Relaxed structures: Sn3PtSe8

The amount of As in Sn3PtSe8 was varied, by putting it in place of one Se atom (site 3 of 4) in cells of 36 and 12 atoms. In each cell the atoms and the lattice relaxed.

Sn3PtSe8 (P-3m1), relaxed in LDA (Quantum ESPRESSO) (doubtful: it relaxed to a cell whose proportions differ from the given one's by over 8%):
{"group": "P-3m1", "cell": {"a": 3.795, "c": 22.091}, "sites": [["Pt", "1a", 0, 0, 0], ["Se", "2d", "1/3", "2/3", 0.0554], ["Se", "2d", "1/3", "2/3", 0.3065], ["Se", "2d", "1/3", "2/3", 0.5718], ["Se", "2d", "1/3", "2/3", 0.8371], ["Sn", "1b", 0, 0, 0.5], ["Sn", "2c", 0, 0, 0.2351]]}

As substituting for Se (site 3 of 4) in Sn3PtSe8 (P-3m1), 4.17% As, relaxed in r2SCAN+rVV10 (VASP):
{"group": "P31m", "cell": {"a": 6.605, "c": 23.428}, "sites": [["As", "1a", 0, 0, 0.4307], ["Pt", "3c", 0, 0.3334, 0.0005], ["Se", "1a", 0, 0, 0.1716], ["Se", "1a", 0, 0, 0.6934], ["Se", "1a", 0, 0, 0.947], ["Se", "2b", "1/3", "2/3", 0.1714], ["Se", "2b", "1/3", "2/3", 0.4309], ["Se", "2b", "1/3", "2/3", 0.6935], ["Se", "2b", "1/3", "2/3", 0.947], ["Se", "3c", 0, 0.6588, 0.5676], ["Se", "3c", 0, 0.6665, 0.054], ["Se", "3c", 0, 0.6668, 0.8289], ["Se", "3c", 0, 0.667, 0.307], ["Sn", "3c", 0, 0.329, 0.4987], ["Sn", "3c", 0, 0.3332, 0.2397], ["Sn", "3c", 0, 0.3334, 0.7607]]}

As substituting for Se (site 3 of 4) in Sn3PtSe8 (P-3m1), 4.17% As, relaxed in rev-vdW-DF2 (VASP):
{"group": "P31m", "cell": {"a": 6.717, "c": 22.215}, "sites": [["As", "1a", 0, 0, 0.4256], ["Pt", "3c", 0, 0.3335, 0.0011], ["Se", "1a", 0, 0, 0.167], ["Se", "1a", 0, 0, 0.6898], ["Se", "1a", 0, 0, 0.9456], ["Se", "2b", "1/3", "2/3", 0.1672], ["Se", "2b", "1/3", "2/3", 0.4255], ["Se", "2b", "1/3", "2/3", 0.6898], ["Se", "2b", "1/3", "2/3", 0.9455], ["Se", "3c", 0, 0.6589, 0.5698], ["Se", "3c", 0, 0.6664, 0.0566], ["Se", "3c", 0, 0.6671, 0.8343], ["Se", "3c", 0, 0.6689, 0.3121], ["Sn", "3c", 0, 0.3306, 0.4965], ["Sn", "3c", 0, 0.3328, 0.2402], ["Sn", "3c", 0, 0.3334, 0.7613]]}

As substituting for Se (site 3 of 4) in Sn3PtSe8 (P-3m1), 12.5% As, relaxed in r2SCAN+rVV10 (VASP) (doubtful: two programs disagree under rev-vdW-DF2):
12
Lattice="3.8115 0 0 -1.9057 3.3008 0 0 0 23.1384" pbc="T T T"
Pt 0 0 0.103
Se 0 2.201 1.36
Se 1.906 1.1 4.18
Sn 0 0 5.766
Se 0 2.201 7.419
As 1.906 1.1 9.611
Sn 0 0 11.291
Se 0 2.201 12.921
Se 1.906 1.1 15.957
Sn 0 0 17.539
Se 0 2.201 19.13
Se 1.906 1.1 21.984

As substituting for Se (site 3 of 4) in Sn3PtSe8 (P-3m1), 12.5% As, relaxed in rev-vdW-DF2 (VASP) (doubtful: two programs disagree under rev-vdW-DF2):
12
Lattice="3.877 0 0 -1.9385 3.3576 0 0 0 22.1819" pbc="T T T"
Pt 0 0 0.053
Se 0 2.238 1.293
Se 1.939 1.119 3.854
Sn 0 0 5.436
Se 0 2.238 7.35
As 1.939 1.119 9.051
Sn 0 0 10.881
Se 0 2.238 12.489
Se 1.939 1.119 15.263
Sn 0 0 16.864
Se 0 2.238 18.472
Se 1.939 1.119 20.993

As substituting for Se (site 3 of 4) in Sn3PtSe8 (P-3m1), 12.5% As, relaxed in LDA (Quantum ESPRESSO) (doubtful: it relaxed to a cell whose proportions differ from the given one's by over 8%):
12
Lattice="3.84 0 0 -1.92 3.3255 0 0 0 20.9541" pbc="T T T"
Pt 0 0 0.028
Se 0 2.217 1.227
Se 1.92 1.109 3.588
Sn 0 0 5.137
Se 0 2.217 6.957
As 1.92 1.109 8.617
Sn 0 0 10.322
Se 0 2.217 11.909
Se 1.92 1.109 14.314
Sn 0 0 15.896
Se 0 2.217 17.473
Se 1.92 1.109 19.779
